Relaxed structures: Co4Al3Ge

A uniaxial stress strained Co4Al3Ge along [001]. Positive strain is tensile. Indices refer to the conventional cell of the ordered crystal (Pmmm). The atoms and the rest of the lattice relaxed, so that the only stress is the imposed one.

Co4Al3Ge (Pmmm), spin-polarized, relaxed in WC (Quantum ESPRESSO):
{"group": "Pmmm", "cell": {"a": 2.852, "b": 3.997, "c": 7.991}, "sites": [["Al", "1f", 0.5, 0.5, 0], ["Al", "2s", 0.5, 0, 0.2452], ["Co", "1a", 0, 0, 0], ["Co", "1c", 0, 0, 0.5], ["Co", "2r", 0, 0.5, 0.2564], ["Ge", "1h", 0.5, 0.5, 0.5]]}

Co4Al3Ge (Pmmm), -1% uniaxial strain along [001], spin-polarized, relaxed in PBEsol (VASP):
{"group": "Pmmm", "cell": {"a": 2.865, "b": 3.995, "c": 7.907}, "sites": [["Al", "1f", 0.5, 0.5, 0], ["Al", "2s", 0.5, 0, 0.2456], ["Co", "1a", 0, 0, 0], ["Co", "1c", 0, 0, 0.5], ["Co", "2r", 0, 0.5, 0.2564], ["Ge", "1h", 0.5, 0.5, 0.5]]}

Co4Al3Ge (Pmmm), -1% uniaxial strain along [001], spin-polarized, relaxed in WC (Quantum ESPRESSO):
{"group": "Pmmm", "cell": {"a": 2.87, "b": 3.995, "c": 7.91}, "sites": [["Al", "1f", 0.5, 0.5, 0], ["Al", "2s", 0.5, 0, 0.2454], ["Co", "1a", 0, 0, 0], ["Co", "1c", 0, 0, 0.5], ["Co", "2r", 0, 0.5, 0.2563], ["Ge", "1h", 0.5, 0.5, 0.5]]}

Co4Al3Ge (Pmmm), -2% uniaxial strain along [001], spin-polarized, relaxed in PBEsol (VASP):
{"group": "Pmmm", "cell": {"a": 2.951, "b": 3.924, "c": 7.827}, "sites": [["Al", "1f", 0.5, 0.5, 0], ["Al", "2s", 0.5, 0, 0.246], ["Co", "1a", 0, 0, 0], ["Co", "1c", 0, 0, 0.5], ["Co", "2r", 0, 0.5, 0.2566], ["Ge", "1h", 0.5, 0.5, 0.5]]}

Co4Al3Ge (Pmmm), -2% uniaxial strain along [001], spin-polarized, relaxed in WC (Quantum ESPRESSO):
{"group": "Pmmm", "cell": {"a": 2.961, "b": 3.919, "c": 7.831}, "sites": [["Al", "1f", 0.5, 0.5, 0], ["Al", "2s", 0.5, 0, 0.2458], ["Co", "1a", 0, 0, 0], ["Co", "1c", 0, 0, 0.5], ["Co", "2r", 0, 0.5, 0.2564], ["Ge", "1h", 0.5, 0.5, 0.5]]}

Co4Al3Ge (Pmmm), -3% uniaxial strain along [001], spin-polarized, relaxed in PBEsol (VASP):
{"group": "Pmmm", "cell": {"a": 2.974, "b": 3.92, "c": 7.747}, "sites": [["Al", "1f", 0.5, 0.5, 0], ["Al", "2s", 0.5, 0, 0.2462], ["Co", "1a", 0, 0, 0], ["Co", "1c", 0, 0, 0.5], ["Co", "2r", 0, 0.5, 0.2565], ["Ge", "1h", 0.5, 0.5, 0.5]]}

Co4Al3Ge (Pmmm), -3% uniaxial strain along [001], spin-polarized, relaxed in WC (Quantum ESPRESSO):
{"group": "Pmmm", "cell": {"a": 2.985, "b": 3.915, "c": 7.751}, "sites": [["Al", "1f", 0.5, 0.5, 0], ["Al", "2s", 0.5, 0, 0.246], ["Co", "1a", 0, 0, 0], ["Co", "1c", 0, 0, 0.5], ["Co", "2r", 0, 0.5, 0.2563], ["Ge", "1h", 0.5, 0.5, 0.5]]}

Co4Al3Ge (Pmmm), -3% uniaxial strain along [001], other dimensions held, spin-polarized, relaxed in PBEsol (VASP):
{"group": "Pmmm", "cell": {"a": 2.849, "b": 3.995, "c": 7.747}, "sites": [["Al", "1f", 0.5, 0.5, 0], ["Al", "2s", 0.5, 0, 0.246], ["Co", "1a", 0, 0, 0], ["Co", "1c", 0, 0, 0.5], ["Co", "2r", 0, 0.5, 0.2559], ["Ge", "1h", 0.5, 0.5, 0.5]]}

Co4Al3Ge (Pmmm), -3% uniaxial strain along [001], other dimensions held, spin-polarized, relaxed in WC (Quantum ESPRESSO):
{"group": "Pmmm", "cell": {"a": 2.852, "b": 3.997, "c": 7.751}, "sites": [["Al", "1f", 0.5, 0.5, 0], ["Al", "2s", 0.5, 0, 0.2459], ["Co", "1a", 0, 0, 0], ["Co", "1c", 0, 0, 0.5], ["Co", "2r", 0, 0.5, 0.2558], ["Ge", "1h", 0.5, 0.5, 0.5]]}
